Relaxed structures: Hg2Zn3S5

In Hg2Zn3S5, one Zn atom in 9 (site 3 of 3) was replaced by Al, Ga or Au. All runs used one cell of 30 atoms, in which the atoms and the lattice relaxed.

Hg2Zn3S5 (Cm), relaxed in r2SCAN (VASP):
{"group": "Cm", "cell": {"a": 13.083, "b": 3.93, "c": 9.737, "beta": 118.83}, "sites": [["Hg", "2a", 0.094, 0.5, 0.3931], ["Hg", "2a", 0.4048, 0, 0.6002], ["S", "2a", 0.0192, 0, 0.7739], ["S", "2a", 0.0961, 0.5, 0.1333], ["S", "2a", 0.2002, 0, 0.5721], ["S", "2a", 0.3066, 0.5, 0.9534], ["S", "2a", 0.3776, 0, 0.3232], ["Zn", "2a", 0.0006, 0, 0.0001], ["Zn", "2a", 0.2104, 0, 0.8169], ["Zn", "2a", 0.2904, 0.5, 0.1838]]}

Hg2Zn3S5 (Cm), relaxed in PBEsol (Quantum ESPRESSO):
{"group": "Cm", "cell": {"a": 12.995, "b": 3.903, "c": 9.652, "beta": 118.89}, "sites": [["Hg", "2a", 0.0935, 0.5, 0.393], ["Hg", "2a", 0.4043, 0, 0.6008], ["S", "2a", 0.0187, 0, 0.7729], ["S", "2a", 0.0964, 0.5, 0.1337], ["S", "2a", 0.2, 0, 0.5709], ["S", "2a", 0.3066, 0.5, 0.9531], ["S", "2a", 0.3783, 0, 0.3242], ["Zn", "2a", 0.0007, 0, 0.0002], ["Zn", "2a", 0.2104, 0, 0.8166], ["Zn", "2a", 0.291, 0.5, 0.1845]]}

Al substituting for Zn (site 3 of 3) in Hg2Zn3S5 (Cm), 1 in 9, relaxed in r2SCAN (VASP):
30
Lattice="-6.5681 -5.88 -0.0281 -6.5681 5.88 -0.0281 4.7409 0 -8.6028" pbc="T T T"
Zn -8.356 -0.016 -8.655
Zn -1.803 -1.96 -8.609
Zn -1.788 1.976 -8.627
S -1.227 -3.927 -7.476
S -1.227 0.007 -7.476
S -1.197 3.92 -7.474
Zn -5.448 -1.96 -7.091
Zn -5.496 1.969 -7.052
Zn 1.072 -0.009 -7.024
S -4.968 -3.921 -5.906
S -4.968 0.001 -5.906
S -5.008 3.92 -5.859
Hg -2.475 -3.976 -5.223
Hg -2.475 0.056 -5.223
Hg -2.485 3.92 -5.248
S -8.46 -0.018 -3.697
S -1.892 1.978 -3.669
S -1.938 -1.96 -3.616
Hg -5.908 -3.957 -3.527
Hg -5.908 0.037 -3.527
Hg -5.887 3.92 -3.456
S -11.799 0.017 -1.98
S -5.231 1.943 -1.952
S -5.169 -1.96 -1.939
Al -2.939 -1.96 -1.602
Zn -9.507 -0.017 -1.638
Zn -2.938 1.977 -1.609
S -8.896 2.023 -0.457
S -8.861 -1.96 -0.448
S -2.328 -0.063 -0.429

Al substituting for Zn (site 3 of 3) in Hg2Zn3S5 (Cm), 1 in 9, relaxed in PBEsol (Quantum ESPRESSO):
30
Lattice="-6.5149 -5.8487 -0.0243 -6.5149 5.8487 -0.0243 4.7071 0 -8.5189" pbc="T T T"
Zn -8.289 -0.015 -8.565
Zn -1.79 -1.95 -8.522
Zn -1.774 1.964 -8.54
S -1.214 -3.905 -7.397
S -1.214 0.006 -7.397
S -1.187 3.899 -7.395
Zn -5.401 -1.95 -7.009
Zn -5.444 1.959 -6.966
Zn 1.071 -0.01 -6.942
S -4.919 -3.899 -5.831
S -4.919 0 -5.831
S -4.951 3.899 -5.786
Hg -2.45 -3.953 -5.17
Hg -2.45 0.054 -5.17
Hg -2.454 3.899 -5.19
S -8.385 -0.018 -3.667
S -1.907 -1.95 -3.61
S -1.87 1.967 -3.643
Hg -5.857 -3.933 -3.482
Hg -5.857 0.033 -3.482
Hg -5.837 3.899 -3.413
S -11.709 0.017 -1.965
S -5.149 -1.95 -1.935
S -5.194 1.932 -1.941
Al -2.914 -1.95 -1.593
Zn -9.428 -0.016 -1.618
Zn -2.913 1.966 -1.594
S -8.796 -1.95 -0.439
S -2.311 -0.048 -0.418
S -8.826 1.998 -0.442

Ga substituting for Zn (site 3 of 3) in Hg2Zn3S5 (Cm), 1 in 9, relaxed in r2SCAN (VASP):
30
Lattice="-6.5685 -5.8865 -0.0259 -6.5685 5.8865 -0.0259 4.7442 0 -8.6091" pbc="T T T"
Zn -1.806 -1.962 -8.616
S -1.216 -3.928 -7.487
S -1.216 0.004 -7.487
S -1.194 3.924 -7.482
Zn -5.446 -1.962 -7.081
Zn 1.08 -0.009 -7.019
Zn -5.489 1.971 -7.045
S -4.97 -3.925 -5.896
S -4.97 0.001 -5.896
S -4.992 3.924 -5.861
Hg -2.465 3.924 -5.251
Hg -2.467 -3.967 -5.235
Hg -2.467 0.042 -5.235
S -8.471 -0.014 -3.7
S -1.903 1.976 -3.674
S -1.918 -1.962 -3.636
Hg -5.919 -3.964 -3.526
Hg -5.919 0.039 -3.526
Hg -5.878 3.924 -3.462
S -5.201 -1.962 -1.957
S -11.802 0.016 -1.983
S -5.233 1.946 -1.957
Ga -2.941 -1.962 -1.598
Zn -9.508 -0.021 -1.633
Zn -2.939 1.983 -1.607
S -8.868 -1.962 -0.436
S -2.325 -0.033 -0.408
S -8.893 1.995 -0.433
Zn -13.097 -0.014 -0.051
Zn -6.528 1.976 -0.025

Ga substituting for Zn (site 3 of 3) in Hg2Zn3S5 (Cm), 1 in 9, relaxed in PBEsol (Quantum ESPRESSO):
30
Lattice="-6.5168 -5.8544 -0.0235 -6.5168 5.8544 -0.0235 4.7095 0 -8.5214" pbc="T T T"
Zn -8.288 -0.011 -8.567
Zn -1.791 -1.951 -8.526
Zn -1.772 1.963 -8.543
S -1.205 -3.906 -7.404
S -1.205 0.003 -7.404
S -1.187 3.903 -7.399
Zn -5.404 -1.951 -7.003
Zn -5.44 1.959 -6.961
Zn 1.077 -0.007 -6.937
S -4.924 -3.902 -5.822
S -4.924 -0.001 -5.822
S -4.943 3.903 -5.787
Hg -2.449 -3.946 -5.18
Hg -2.449 0.043 -5.18
Hg -2.445 3.903 -5.191
S -8.397 -0.013 -3.671
S -1.891 -1.951 -3.631
S -1.88 1.965 -3.647
Hg -5.87 -3.937 -3.479
Hg -5.87 0.034 -3.479
Hg -5.835 3.903 -3.418
S -11.712 0.015 -1.969
S -5.175 -1.951 -1.95
S -5.195 1.936 -1.945
Ga -2.912 -1.951 -1.59
Zn -9.431 -0.019 -1.615
Zn -2.914 1.971 -1.591
S -8.802 -1.951 -0.431
S -2.307 -0.022 -0.399
S -8.824 1.973 -0.423

Au substituting for Zn (site 3 of 3) in Hg2Zn3S5 (Cm), 1 in 9, relaxed in r2SCAN (VASP):
30
Lattice="-6.5584 -5.9297 -0.0357 -6.5584 5.9297 -0.0357 4.7238 0 -8.4982" pbc="T T T"
S -1.172 -3.935 -7.41
S -1.172 -0.018 -7.41
S -1.212 3.953 -7.412
Zn -5.468 -1.977 -6.975
Zn -5.435 1.971 -6.97
Zn 1.124 0.005 -6.935
S -4.99 -3.946 -5.773
S -4.99 -0.007 -5.773
S -4.931 3.953 -5.814
Hg -2.483 -3.918 -5.229
Hg -2.483 -0.035 -5.229
Hg -2.427 3.953 -5.177
S -1.894 -1.977 -3.715
S -8.51 0.028 -3.722
S -1.952 1.949 -3.686
Hg -5.931 3.953 -3.473
Hg -5.975 -3.922 -3.403
Hg -5.975 -0.031 -3.403
S -5.273 -1.977 -1.983
S -11.81 -0.007 -2.018
S -5.252 1.984 -1.982
Zn -9.512 -0.04 -1.623
Zn -2.954 2.017 -1.587
Au -2.776 -1.977 -1.422
S -8.887 -1.977 -0.439
S -2.277 0.143 -0.36
S -8.835 1.833 -0.396
Zn -6.559 -1.977 -0.062
Zn -13.092 0.018 -0.074
Zn -6.534 1.959 -0.038

Au substituting for Zn (site 3 of 3) in Hg2Zn3S5 (Cm), 1 in 9, relaxed in PBEsol (Quantum ESPRESSO):
30
Lattice="-6.5161 -5.8786 -0.037 -6.5161 5.8786 -0.037 4.6911 0 -8.4235" pbc="T T T"
Zn -8.311 0.014 -8.494
Zn -1.795 1.946 -8.457
S -1.161 -3.901 -7.343
S -1.161 -0.018 -7.343
S -1.2 3.919 -7.336
Zn -5.428 -1.96 -6.908
Zn 1.121 0.004 -6.875
Zn -5.395 1.955 -6.912
S -4.898 3.919 -5.753
S -4.947 -3.913 -5.715
S -4.947 -0.006 -5.715
Hg -2.465 -3.875 -5.186
Hg -2.465 -0.044 -5.186
Hg -2.426 3.919 -5.129
S -1.874 -1.96 -3.68
S -8.455 0.032 -3.7
S -1.939 1.928 -3.663
Hg -5.951 -3.903 -3.383
Hg -5.951 -0.016 -3.383
Hg -5.895 3.919 -3.435
S -5.252 -1.96 -1.982
S -11.729 -0.004 -2.007
S -5.213 1.964 -1.97
Zn -9.443 -0.027 -1.606
Zn -2.927 1.986 -1.568
Au -2.845 -1.96 -1.448
S -8.827 -1.96 -0.438
S -2.256 0.118 -0.362
S -8.772 1.841 -0.399
Zn -6.517 -1.96 -0.058
